Relaxed structures: ZrGe2N4

In ZrGe2N4, one Ge atom in 8 (3-fold site) was replaced by Ga, Sn or Sb. All runs used one cell of 28 atoms, in which the atoms and the lattice relaxed.

Ga substituting for Ge (3-fold site) in ZrGe2N4 (R3m), 1 in 8, spin-polarized, relaxed in r2SCAN (VASP):
28
Lattice="-6.0543 0 0 -3.0271 5.2432 0 3.0271 1.7477 -10.0666" pbc="T T T"
N -1.621 2.559 -9.588
N 1.621 2.559 -9.588
N -3.027 5.243 -9.556
N 0 5.367 -9.588
Zr 0 3.495 -8.817
Zr -3.027 1.748 -8.168
Ge -3.027 5.243 -7.522
N -3.027 3.472 -6.871
N -4.561 6.129 -6.871
N -1.493 6.129 -6.871
N 0 3.495 -6.676
Ge -4.56 2.633 -5.659
Ge -1.494 2.633 -5.659
Ge -6.054 5.221 -5.659
N -3.027 1.748 -4.684
N 0 1.869 -4.558
N -4.646 4.309 -4.558
N -1.409 4.309 -4.558
Zr -3.027 5.243 -3.768
Zr -6.054 3.495 -3.111
Ga -3.027 1.748 -2.369
N -4.617 2.666 -1.739
N -1.437 2.666 -1.739
N -6.054 5.155 -1.739
N -3.027 5.243 -1.644
Ge -6.054 1.738 -0.628
Ge -7.576 4.374 -0.628
Ge -4.532 4.374 -0.628

Ga substituting for Ge (3-fold site) in ZrGe2N4 (R3m), 1 in 8, spin-polarized, relaxed in PBEsol (VASP):
28
Lattice="-6.0449 0 0 -3.0225 5.235 0 3.0225 1.745 -10.0489" pbc="T T T"
N -1.614 2.558 -9.565
N 1.614 2.558 -9.565
N 0 5.353 -9.565
N -3.022 5.235 -9.545
Zr 0 3.49 -8.792
Zr -3.022 1.745 -8.158
Ge -3.022 5.235 -7.512
N -3.022 3.465 -6.865
N -4.555 6.12 -6.865
N -1.49 6.12 -6.865
N 0 3.49 -6.659
Ge -4.551 2.627 -5.651
Ge -1.494 2.627 -5.651
Ge -6.045 5.215 -5.651
N -3.022 1.745 -4.677
N 0 1.86 -4.545
N -4.634 4.305 -4.545
N -1.411 4.305 -4.545
Zr -3.022 5.235 -3.752
Zr -6.045 3.49 -3.113
Ga -3.022 1.745 -2.358
N -4.61 2.661 -1.744
N -1.435 2.661 -1.744
N -6.045 5.147 -1.744
N -3.022 5.235 -1.637
Ge -6.045 1.738 -0.629
Ge -7.562 4.366 -0.629
Ge -4.527 4.366 -0.629

Sn substituting for Ge (3-fold site) in ZrGe2N4 (R3m), 1 in 8, relaxed in r2SCAN (VASP):
28
Lattice="-6.0816 0 0 -3.0408 5.2668 0 3.0408 1.7556 -10.1265" pbc="T T T"
N -1.628 2.572 -9.639
N 1.628 2.572 -9.639
N -3.041 5.267 -9.588
N 0 5.391 -9.639
Zr 0 3.511 -8.878
Zr -3.041 1.756 -8.219
Ge -3.041 5.267 -7.533
N -3.041 3.477 -6.895
N -4.591 6.162 -6.895
N -1.49 6.162 -6.895
N 0 3.511 -6.726
Ge -4.59 2.65 -5.723
Ge -1.491 2.65 -5.723
Ge -6.082 5.233 -5.723
N -3.041 1.756 -4.717
N 0 1.875 -4.589
N -4.665 4.329 -4.589
N -1.417 4.329 -4.589
Zr -3.041 5.267 -3.816
Zr -6.082 3.511 -3.178
Sn -3.041 1.756 -2.469
N -4.69 2.708 -1.727
N -1.392 2.708 -1.727
N -6.082 5.118 -1.727
N -3.041 5.267 -1.664
Ge -6.082 1.738 -0.598
Ge -7.617 4.398 -0.598
Ge -4.546 4.398 -0.598

Sn substituting for Ge (3-fold site) in ZrGe2N4 (R3m), 1 in 8, relaxed in PBEsol (VASP):
28
Lattice="-6.071 0 0 -3.0355 5.2576 0 3.0355 1.7525 -10.118" pbc="T T T"
N -1.62 2.57 -9.625
N 1.62 2.57 -9.625
N -3.035 5.258 -9.583
N 0 5.376 -9.625
Zr 0 3.505 -8.861
Zr -3.035 1.753 -8.214
Ge -3.035 5.258 -7.528
N -3.035 3.469 -6.897
N -4.585 6.152 -6.897
N -1.486 6.152 -6.897
N 0 3.505 -6.716
Ge -4.579 2.644 -5.721
Ge -1.492 2.644 -5.721
Ge -6.071 5.228 -5.721
N -3.035 1.753 -4.718
N 0 1.865 -4.581
N -4.65 4.325 -4.581
N -1.421 4.325 -4.581
Zr -3.035 5.258 -3.798
Zr -6.071 3.505 -3.186
Sn -3.035 1.753 -2.466
N -4.686 2.706 -1.731
N -1.385 2.706 -1.731
N -6.071 5.104 -1.731
N -3.035 5.258 -1.655
Ge -6.071 1.737 -0.597
Ge -7.602 4.389 -0.597
Ge -4.54 4.389 -0.597

Sb substituting for Ge (3-fold site) in ZrGe2N4 (R3m), 1 in 8, relaxed in r2SCAN (VASP):
28
Lattice="-6.063 0 0 -3.0315 5.2507 0 3.0315 1.7502 -10.3225" pbc="T T T"
N -1.617 2.567 -9.814
N 1.617 2.567 -9.814
N -3.032 5.251 -9.779
N 0 5.367 -9.814
Zr 0 3.5 -9.014
Zr -3.032 1.75 -8.341
Ge -3.032 5.251 -7.73
N -3.032 3.49 -7.082
N -4.556 6.131 -7.082
N -1.507 6.131 -7.082
N 0 3.5 -6.832
Ge -4.57 2.639 -5.863
Ge -1.493 2.639 -5.863
Ge -6.063 5.224 -5.863
N -3.032 1.75 -5.034
N 0 1.866 -4.67
N -4.647 4.318 -4.67
N -1.416 4.318 -4.67
Zr -3.032 5.251 -3.855
Zr -6.063 3.5 -3.267
Sb -3.032 1.75 -2.442
N -4.685 2.705 -1.715
N -1.378 2.705 -1.715
N -6.063 5.092 -1.715
N -3.032 5.251 -1.664
Ge -6.063 1.727 -0.569
Ge -7.599 4.387 -0.569
Ge -4.527 4.387 -0.569

Sb substituting for Ge (3-fold site) in ZrGe2N4 (R3m), 1 in 8, relaxed in PBEsol (VASP):
28
Lattice="-6.0566 0 0 -3.0283 5.2452 0 3.0283 1.7484 -10.289" pbc="T T T"
N -1.612 2.566 -9.777
N 1.612 2.566 -9.777
N 0 5.359 -9.777
N -3.028 5.245 -9.749
Zr 0 3.497 -8.983
Zr -3.028 1.748 -8.315
Ge -3.028 5.245 -7.704
N -3.028 3.483 -7.059
N -4.554 6.126 -7.059
N -1.502 6.126 -7.059
N 0 3.497 -6.812
Ge -4.564 2.635 -5.844
Ge -1.492 2.635 -5.844
Ge -6.057 5.22 -5.844
N -3.028 1.748 -4.999
N 0 1.858 -4.65
N -4.637 4.316 -4.65
N -1.419 4.316 -4.65
Zr -3.028 5.245 -3.832
Zr -6.057 3.497 -3.261
Sb -3.028 1.748 -2.454
N -4.686 2.705 -1.719
N -1.371 2.705 -1.719
N -6.057 5.08 -1.719
N -3.028 5.245 -1.657
Ge -6.057 1.728 -0.569
Ge -7.588 4.381 -0.569
Ge -4.525 4.381 -0.569
